Relaxed structures: InAl3P3As

One point defect at a time was put into InAl3P3As: Al vacancy (next to 1 As and 3 P); P-on-As antisite; In vacancy. The perfect cell has 48 atoms. Its lattice was held, and the atoms relaxed.

InAl3P3As (C2), relaxed in r2SCAN:
{"group": "C2", "cell": {"a": 7.981, "b": 11.262, "c": 3.974, "beta": 90.0}, "sites": [["Al", "2a", 0, 0, 0], ["Al", "4c", 0.2447, 0.2521, 0.5002], ["As", "2b", 0, 0.6371, 0.5], ["In", "2a", 0, 0.4948, 0], ["P", "2b", 0, 0.125, 0.5], ["P", "4c", 0.2387, 0.8695, 0.9998]]}

InAl3P3As (C2), relaxed in PBEsol:
{"group": "C2", "cell": {"a": 7.965, "b": 11.221, "c": 3.969, "beta": 90.0}, "sites": [["Al", "2a", 0, 0, 0], ["Al", "4c", 0.2439, 0.7478, 0.4997], ["As", "2b", 0, 0.3628, 0.5], ["In", "2a", 0, 0.5052, 0], ["P", "2b", 0, 0.8753, 0.5], ["P", "4c", 0.2389, 0.1305, 0.0002]]}

A neutral Al vacancy (next to 1 As and 3 P) in InAl3P3As (C2), 48-atom cell, spin-polarized, relaxed in r2SCAN:
47
Lattice="7.9489 -3.9903 -5.6312 -7.9489 3.9903 -5.6312 7.9489 7.9807 0" pbc="T T T"
P 1.978 -0.014 -9.915
P 5.993 7.94 -9.868
As 2.078 3.942 -9.807
As 6.258 3.956 -9.817
Al 1.99 1.902 -8.493
Al 5.981 1.934 -8.482
Al 2.018 5.948 -8.462
Al 6.029 5.97 -8.463
Al -2.016 1.905 -8.427
As 9.924 5.434 -8.404
P 3.982 2.076 -7.163
P -4.008 2.015 -7.089
P 0 2.07 -7.147
P 7.954 2.065 -7.125
P 7.999 5.836 -7.053
P 11.86 5.834 -7.072
P 0.025 5.87 -7.139
P 4.017 5.869 -7.143
In 7.976 -0.065 -5.727
In 3.906 0.009 -5.726
Al -4.018 3.964 -5.675
Al -0.012 3.979 -5.677
Al 3.985 3.98 -5.683
In -3.799 7.928 -5.714
In 7.809 7.992 -5.707
Al 7.96 3.93 -5.601
Al 11.931 3.933 -5.596
In 0.53 7.91 -5.64
In 3.458 7.897 -5.632
P -2.013 3.961 -4.271
P 1.986 4.051 -4.26
P 5.954 3.955 -4.243
P 9.944 3.956 -4.211
As 5.689 7.918 -4.191
As 1.895 0.021 -4.128
As 5.943 -0.05 -4.14
Al -2.073 1.981 -2.875
Al 5.974 1.999 -2.825
Al 1.959 2.066 -2.822
Al 5.977 5.914 -2.813
Al 2.001 5.97 -2.757
Al 9.928 5.957 -2.814
P -0.069 1.866 -1.55
P 3.973 1.878 -1.528
P 7.964 6.014 -1.468
P 3.994 6.06 -1.485
Al 7.973 7.953 -0.044

A neutral Al vacancy (next to 1 As and 3 P) in InAl3P3As (C2), 48-atom cell, spin-polarized, relaxed in PBEsol:
47
Lattice="7.9381 -3.9823 -5.6103 -7.9381 3.9823 -5.6103 7.9381 7.9646 0" pbc="T T T"
P 1.977 -0.074 -9.833
As 2.081 3.922 -9.769
As 6.241 3.949 -9.781
P 5.977 7.927 -9.842
Al 1.988 1.882 -8.451
Al -2.016 1.894 -8.392
Al 5.971 1.926 -8.442
As 9.911 5.46 -8.437
Al 2.014 5.939 -8.43
Al 6.013 5.968 -8.432
P -0.001 2.066 -7.12
P 3.975 2.071 -7.13
P 7.953 2.063 -7.113
P 11.838 5.833 -7.064
P 0.026 5.862 -7.106
P 4.007 5.862 -7.109
P 7.994 5.833 -7.049
P 3.934 9.96 -7.048
In 7.973 -0.055 -5.713
In 3.898 0.007 -5.699
Al 3.971 3.971 -5.653
In -3.797 7.92 -5.709
In 7.799 7.972 -5.691
Al -4.012 3.943 -5.64
Al 7.952 3.922 -5.595
Al 11.908 3.926 -5.593
Al -0.004 3.969 -5.65
In 0.53 7.879 -5.593
In 3.453 7.869 -5.588
Al 0.029 11.908 -5.641
P -2.004 3.952 -4.254
P 5.948 3.949 -4.232
P 9.93 3.949 -4.202
P 1.983 4.057 -4.24
As 5.688 7.895 -4.171
As 5.939 -0.051 -4.124
As 1.887 0.021 -4.104
Al -2.061 1.98 -2.859
Al 5.963 2.001 -2.81
Al 1.956 2.08 -2.809
Al 5.973 5.891 -2.79
Al 9.916 5.934 -2.796
Al 1.995 6.055 -2.821
P -0.061 1.855 -1.532
P 3.962 1.865 -1.514
P 3.974 6.05 -1.497
P 7.959 5.984 -1.444

A neutral P-on-As antisite in InAl3P3As (C2), 48-atom cell, relaxed in r2SCAN:
{"group": "C2", "cell": {"a": 17.789, "b": 11.262, "c": 11.264, "beta": 108.23}, "sites": [["Al", "4c", 0.0816, 0.3356, 0.6633], ["Al", "4c", 0.0818, 0.8352, 0.1633], ["Al", "4c", 0.0828, 0.8326, 0.6657], ["Al", "4c", 0.0833, 0.5833, 0.9164], ["Al", "4c", 0.0834, 0.0833, 0.4166], ["Al", "4c", 0.0851, 0.3357, 0.1704], ["Al", "4c", 0.2477, 0.8352, 0.9956], ["Al", "4c", 0.2479, 0.336, 0.4964], ["Al", "4c", 0.2498, 0.5833, 0.75], ["As", "2a", 0, 0.2202, 0], ["As", "4c", 0.1669, 0.7202, 0.3339], ["As", "4c", 0.1671, 0.2204, 0.8335], ["In", "4c", 0.0817, 0.5817, 0.4183], ["In", "4c", 0.0833, 0.0778, 0.9158], ["In", "4c", 0.2498, 0.0772, 0.7493], ["P", "2a", 0, 0.7082, 0], ["P", "2b", 0, 0.2083, 0.5], ["P", "2b", 0, 0.7203, 0.5], ["P", "4c", 0.0035, 0.4539, 0.7565], ["P", "4c", 0.0039, 0.9519, 0.2585], ["P", "4c", 0.1623, 0.9518, 0.5752], ["P", "4c", 0.163, 0.4527, 0.0758], ["P", "4c", 0.1658, 0.7084, 0.8317], ["P", "4c", 0.1667, 0.2084, 0.3333], ["P", "4c", 0.1697, 0.454, 0.5903], ["P", "4c", 0.1704, 0.9529, 0.0907]]}

A neutral P-on-As antisite in InAl3P3As (C2), 48-atom cell, relaxed in PBEsol:
{"group": "C2", "cell": {"a": 17.762, "b": 11.221, "c": 11.245, "beta": 108.26}, "sites": [["Al", "4c", 0.0813, 0.3357, 0.6628], ["Al", "4c", 0.0815, 0.8354, 0.1628], ["Al", "4c", 0.083, 0.8326, 0.6659], ["Al", "4c", 0.0834, 0.5833, 0.9164], ["Al", "4c", 0.0834, 0.0833, 0.4165], ["Al", "4c", 0.0854, 0.3358, 0.171], ["Al", "4c", 0.2474, 0.8353, 0.9949], ["Al", "4c", 0.2475, 0.3362, 0.4959], ["Al", "4c", 0.2498, 0.5834, 0.75], ["As", "2a", 0, 0.2203, 0], ["As", "4c", 0.1669, 0.7203, 0.3339], ["As", "4c", 0.1672, 0.2205, 0.8335], ["In", "4c", 0.0817, 0.5819, 0.4184], ["In", "4c", 0.0833, 0.0777, 0.9157], ["In", "4c", 0.2497, 0.077, 0.7493], ["P", "2a", 0, 0.7079, 0], ["P", "2b", 0, 0.208, 0.5], ["P", "2b", 0, 0.7202, 0.5], ["P", "4c", 0.0034, 0.454, 0.7563], ["P", "4c", 0.0038, 0.9518, 0.2584], ["P", "4c", 0.1623, 0.9518, 0.5752], ["P", "4c", 0.163, 0.4527, 0.0758], ["P", "4c", 0.1657, 0.7081, 0.8315], ["P", "4c", 0.1667, 0.2081, 0.3333], ["P", "4c", 0.1696, 0.4541, 0.5901], ["P", "4c", 0.1703, 0.9529, 0.0906]]}

A neutral In vacancy in InAl3P3As (C2), 48-atom cell, relaxed in r2SCAN:
{"group": "C2", "cell": {"a": 17.789, "b": 11.262, "c": 11.264, "beta": 108.23}, "sites": [["Al", "2a", 0, 0.0049, 0], ["Al", "2b", 0, 0.5016, 0.5], ["Al", "4c", 0.0018, 0.2551, 0.2432], ["Al", "4c", 0.0052, 0.7511, 0.2478], ["Al", "4c", 0.1631, 0.7514, 0.581], ["Al", "4c", 0.164, 0.2541, 0.0819], ["Al", "4c", 0.1642, 0.4966, 0.3273], ["Al", "4c", 0.1646, 0.7519, 0.0887], ["Al", "4c", 0.1661, 0.0009, 0.834], ["Al", "4c", 0.1688, 0.2529, 0.589], ["As", "4c", 0.0581, 0.6274, 0.9425], ["As", "4c", 0.0857, 0.1363, 0.4165], ["As", "4c", 0.2402, 0.6342, 0.7593], ["In", "2b", 0, 0.9931, 0.5], ["In", "4c", 0.1536, 0.4912, 0.8484], ["In", "4c", 0.1747, 0.9991, 0.3348], ["P", "4c", 0.0775, 0.3696, 0.6604], ["P", "4c", 0.0818, 0.8779, 0.1621], ["P", "4c", 0.0835, 0.127, 0.9163], ["P", "4c", 0.0836, 0.6247, 0.4153], ["P", "4c", 0.084, 0.3753, 0.1644], ["P", "4c", 0.0856, 0.8669, 0.6782], ["P", "4c", 0.2445, 0.8668, 0.9906], ["P", "4c", 0.2455, 0.3678, 0.4895], ["P", "4c", 0.2494, 0.6247, 0.249]]}

A neutral In vacancy in InAl3P3As (C2), 48-atom cell, relaxed in PBEsol:
{"group": "C2", "cell": {"a": 17.762, "b": 11.221, "c": 11.245, "beta": 108.26}, "sites": [["Al", "2a", 0, 0.0049, 0], ["Al", "2b", 0, 0.502, 0.5], ["Al", "4c", 0.0018, 0.2569, 0.2418], ["Al", "4c", 0.0044, 0.7493, 0.2469], ["Al", "4c", 0.1627, 0.2561, 0.0817], ["Al", "4c", 0.1629, 0.7516, 0.5805], ["Al", "4c", 0.1639, 0.4965, 0.3267], ["Al", "4c", 0.1642, 0.7501, 0.0874], ["Al", "4c", 0.1659, 0.0012, 0.8339], ["Al", "4c", 0.1691, 0.253, 0.5895], ["As", "4c", 0.0578, 0.6224, 0.9431], ["As", "4c", 0.0855, 0.1367, 0.4157], ["As", "4c", 0.2411, 0.6351, 0.7597], ["In", "2b", 0, 0.993, 0.5], ["In", "4c", 0.1548, 0.4909, 0.8481], ["In", "4c", 0.1745, 0.9983, 0.3345], ["P", "4c", 0.0776, 0.3697, 0.6603], ["P", "4c", 0.0813, 0.381, 0.1594], ["P", "4c", 0.0815, 0.8766, 0.1615], ["P", "4c", 0.0834, 0.1275, 0.9164], ["P", "4c", 0.0837, 0.6245, 0.4152], ["P", "4c", 0.0855, 0.8667, 0.6783], ["P", "4c", 0.2441, 0.8662, 0.9901], ["P", "4c", 0.2453, 0.3679, 0.4891], ["P", "4c", 0.2494, 0.6244, 0.249]]}
